Pb4SiGe5 (Imm2)

Pb4SiGe5 was built from Sn4SiGe5 (Imm2; itself made from Ge by substitution) by replacing Sn by Pb.

How was it computed?
Our DFT code relaxed the cell in r2SCAN, with our DFT code's soft PAW datasets, plane waves to 500 eV, Gaussian smearing of 0.1 eV. A copy was also relaxed with PBE (our DFT code) and the machine-learned potential PET-OMAD-S.

Computing times, on virtual CPUs of a shared Intel Xeon (Granite Rapids) server
Method | k-points | Work | Runs | Total CPU time
r2SCAN (VASP) | 7×7×7 | 5 cells of 10 atoms, fixed geometry | 15 | 2.4 h
LAK (VASP) | 7×7×7 | 5 cells of 10 atoms, fixed geometry | 14 | 82 min
This crystal was computed as one of a series. A total includes any relaxation, mostly from another method's geometry, and further runs for band edges, spin states, other properties or references, whose cells and meshes can differ.

The density of states is a broadened average over interpolated bands, and can be 20% or more from the value at the Fermi level itself.

Where are the atoms?
The crystal is orthorhombic (Imm2). Its primitive cell in POSCAR format:
Pb4SiGe5
1.0
-4.2536 0 0
0 -4.3709 0
-2.1268 2.1854 15.9056
Si Ge Pb
1 5 4
Direct
0.3562 0.1438 0.2876
0.9388 0.5612 0.1223
0.3959 0.6041 0.2081
0.7545 0.7455 0.491
0.2117 0.7883 0.5766
0.5432 0.9568 0.9136
0.9899 0.0101 0.0201
0.8059 0.1941 0.3882
0.1601 0.3399 0.6799
0.5937 0.4063 0.8125

What is known of its stability?
At 0 K, PET-OMAD-S finds no imaginary vibration in a supercell of 40 atoms. In r2SCAN it is unstable against its elements.

What does the calculation predict?
Method | Formation energy (eV/atom) | Volume per atom (Å³) | Bulk modulus (GPa) | Density of states at E_F (states/eV per atom)
r2SCAN | 0.236 | 29.57 | n/a | 0.14
PBE | 0.251 | 30.90 | n/a | 0.17
PET-OMAD-S | 0.256 | 29.29 | 45 | n/a

It has no band gap in r2SCAN.